Monoclinic Ru5Ni3 from first principles

Ru5Ni3 was built from Fe5Pt3 (C2/m) by replacing Fe by Ru, then replacing Pt by Ni.

Method
We optimised the atoms and lattice with plane-wave r2SCAN in VASP, keeping the symmetry. We then ran SOGGA11 (VASP) on the result. For comparison we relaxed it with the machine-learned potential MACE-MPA-0.

Computing times, on virtual CPUs of a shared Intel Xeon server
Method | k-points | One run
r2SCAN (VASP) | 8×8×9 | not given
r2SCAN (GPAW) | 8×8×9 | 13 min on 8 CPUs
SOGGA11 (VASP) | 8×8×9 | not given
MACE-MPA-0 | n/a | under 1 s on 1 CPU
One run is the wall time to compute the 8-atom cell from scratch, at fixed geometry with those k-points, plus any analysis of its bands, orbitals and charges, which differs between methods.

The properties listed below are for a state with no moment on Ni. SOGGA11 is a GGA of the Minnesota family, which keeps the gradient expansion to second order and was otherwise fitted to molecules. The density of states is a broadened average over interpolated bands, and can be 20% or more from the value at the Fermi level itself.

Structure
Monoclinic, C2/m (No. 12), with a = 9.028 Å, b = 5.210 Å, c = 4.519 Å, β = 109.6°
Ru 2a (0, 0, 0), 4e (1/4, 1/4, 0), 4h (0, 0.257, 1/2)
Ni 2b (0, 1/2, 0), 4i (0.246, 0, 0.495)

Properties
Property | r2SCAN | MACE-MPA-0 | SOGGA11
Formation energy (eV/atom) | 0.184 | 0.170 | n/a
Volume per atom (Å³) | 12.52 | 12.87 | n/a
Bulk modulus (GPa) | n/a | 265 | n/a
Density of states within 0.4 eV of E_F (states/eV per atom) | 1.22 | n/a | 1.32

It has no band gap in r2SCAN, and the states at the Fermi level are mainly Ru d and Ni d.

Stability
At 0 K, MACE-MPA-0 finds no imaginary vibration in a supercell of 64 atoms. In r2SCAN it is unstable against its elements.